Relaxed structures: Na2OsSe4

In Na2OsSe4, every Os atom was replaced by Mo, W or Re. Each began in the structure of Na2OsSe4, and the atoms and the lattice relaxed within its symmetry.

Na2OsSe4 (P-62m), unstable to distortion according to a learned potential, relaxed in PBE (GPAW):
{"group": "P-62m", "cell": {"a": 13.214, "c": 3.09}, "sites": [["Na", "1a", 0, 0, 0], ["Na", "2d", "1/3", "2/3", 0.5], ["Na", "3g", 0, 0.7337, 0.5], ["Os", "3f", 0, 0.3469, 0], ["Se", "3g", 0, 0.1847, 0.5], ["Se", "3g", 0, 0.486, 0.5], ["Se", "6j", 0.2176, 0.7809, 0]]}
